Relaxed structures: Li2SrPbSb2

In Li2SrPbSb2, every Sb atom was replaced by P, As or Bi. Each began in the structure of Li2SrPbSb2, and the atoms and the lattice relaxed within its symmetry.

Li2SrPbSb2 (P-3m1), relaxed in PBEsol (VASP):
{"group": "P-3m1", "cell": {"a": 4.823, "c": 7.681}, "sites": [["Li", "2d", "1/3", "2/3", 0.3392], ["Pb", "1b", 0, 0, 0.5], ["Sb", "2d", "1/3", "2/3", 0.7467], ["Sr", "1a", 0, 0, 0]]}

Li2SrPbSb2 (P-3m1), relaxed in r2SCAN (VASP):
{"group": "P-3m1", "cell": {"a": 4.852, "c": 7.888}, "sites": [["Li", "2d", "1/3", "2/3", 0.3424], ["Pb", "1b", 0, 0, 0.5], ["Sb", "2d", "1/3", "2/3", 0.744], ["Sr", "1a", 0, 0, 0]]}

Li2SrPbSb2 (P-3m1), relaxed in PBEsol+D3(BJ) (GPAW):
{"group": "P-3m1", "cell": {"a": 4.755, "c": 7.443}, "sites": [["Li", "2d", "1/3", "2/3", 0.337], ["Pb", "1b", 0, 0, 0.5], ["Sb", "2d", "1/3", "2/3", 0.7496], ["Sr", "1a", 0, 0, 0]]}

Li2SrPbSb2 (P-3m1), relaxed in r2SCAN+D3(BJ) (VASP):
{"group": "P-3m1", "cell": {"a": 4.823, "c": 7.8}, "sites": [["Li", "2d", "1/3", "2/3", 0.339], ["Pb", "1b", 0, 0, 0.5], ["Sb", "2d", "1/3", "2/3", 0.7449], ["Sr", "1a", 0, 0, 0]]}

Li2SrPbP2 (P-3m1), unstable to distortion according to a learned potential, relaxed in PBEsol (VASP):
{"group": "P-3m1", "cell": {"a": 4.38, "c": 7.475}, "sites": [["Li", "2d", "1/3", "2/3", 0.3063], ["P", "2d", "1/3", "2/3", 0.7471], ["Pb", "1b", 0, 0, 0.5], ["Sr", "1a", 0, 0, 0]]}

Li2SrPbP2 (P-3m1), unstable to distortion according to a learned potential, relaxed in r2SCAN (VASP):
{"group": "P-3m1", "cell": {"a": 4.381, "c": 7.722}, "sites": [["Li", "2d", "1/3", "2/3", 0.2971], ["P", "2d", "1/3", "2/3", 0.7482], ["Pb", "1b", 0, 0, 0.5], ["Sr", "1a", 0, 0, 0]]}

Li2SrPbAs2 (P-3m1), unstable to distortion according to a learned potential, relaxed in PBEsol (VASP):
{"group": "P-3m1", "cell": {"a": 4.526, "c": 7.485}, "sites": [["As", "2d", "1/3", "2/3", 0.7471], ["Li", "2d", "1/3", "2/3", 0.3206], ["Pb", "1b", 0, 0, 0.5], ["Sr", "1a", 0, 0, 0]]}

Li2SrPbAs2 (P-3m1), unstable to distortion according to a learned potential, relaxed in r2SCAN (VASP):
{"group": "P-3m1", "cell": {"a": 4.533, "c": 7.702}, "sites": [["As", "2d", "1/3", "2/3", 0.7465], ["Li", "2d", "1/3", "2/3", 0.3158], ["Pb", "1b", 0, 0, 0.5], ["Sr", "1a", 0, 0, 0]]}

Li2SrPbBi2 (P-3m1), relaxed in PBEsol (VASP) (doubtful: two programs disagree under PBEsol):
{"group": "P-3m1", "cell": {"a": 4.93, "c": 7.712}, "sites": [["Bi", "2d", "1/3", "2/3", 0.7519], ["Li", "2d", "1/3", "2/3", 0.3454], ["Pb", "1b", 0, 0, 0.5], ["Sr", "1a", 0, 0, 0]]}

Li2SrPbBi2 (P-3m1), relaxed in r2SCAN (VASP) (doubtful: two programs disagree under PBEsol):
{"group": "P-3m1", "cell": {"a": 4.951, "c": 7.939}, "sites": [["Bi", "2d", "1/3", "2/3", 0.7484], ["Li", "2d", "1/3", "2/3", 0.3495], ["Pb", "1b", 0, 0, 0.5], ["Sr", "1a", 0, 0, 0]]}

Li2SrPbBi2 (P-3m1), relaxed in PBEsol+D3(BJ) (GPAW):
{"group": "P-3m1", "cell": {"a": 4.863, "c": 7.471}, "sites": [["Bi", "2d", "1/3", "2/3", 0.7554], ["Li", "2d", "1/3", "2/3", 0.3422], ["Pb", "1b", 0, 0, 0.5], ["Sr", "1a", 0, 0, 0]]}

Li2SrPbBi2 (P-3m1), relaxed in r2SCAN+D3(BJ) (VASP):
{"group": "P-3m1", "cell": {"a": 4.927, "c": 7.852}, "sites": [["Bi", "2d", "1/3", "2/3", 0.7496], ["Li", "2d", "1/3", "2/3", 0.3475], ["Pb", "1b", 0, 0, 0.5], ["Sr", "1a", 0, 0, 0]]}

Li2SrPbAs2 (P-3m1), held on the lattice of Li2SrPbSb2, relaxed in HSE06 (VASP):
{"group": "P-3m1", "cell": {"a": 4.841, "c": 7.86}, "sites": [["As", "2d", "1/3", "2/3", 0.7354], ["Li", "2d", "1/3", "2/3", 0.3382], ["Pb", "1b", 0, 0, 0.5], ["Sr", "1a", 0, 0, 0]]}

Li2SrPbAs2 (P-3m1), held on the lattice of Li2SrPbSb2, relaxed in PBEsol (VASP):
{"group": "P-3m1", "cell": {"a": 4.823, "c": 7.681}, "sites": [["As", "2d", "1/3", "2/3", 0.7394], ["Li", "2d", "1/3", "2/3", 0.3397], ["Pb", "1b", 0, 0, 0.5], ["Sr", "1a", 0, 0, 0]]}

Li2SrPbAs2 (P-3m1), held on the lattice of Li2SrPbSb2, relaxed in r2SCAN (VASP):
{"group": "P-3m1", "cell": {"a": 4.852, "c": 7.893}, "sites": [["As", "2d", "1/3", "2/3", 0.7383], ["Li", "2d", "1/3", "2/3", 0.3365], ["Pb", "1b", 0, 0, 0.5], ["Sr", "1a", 0, 0, 0]]}
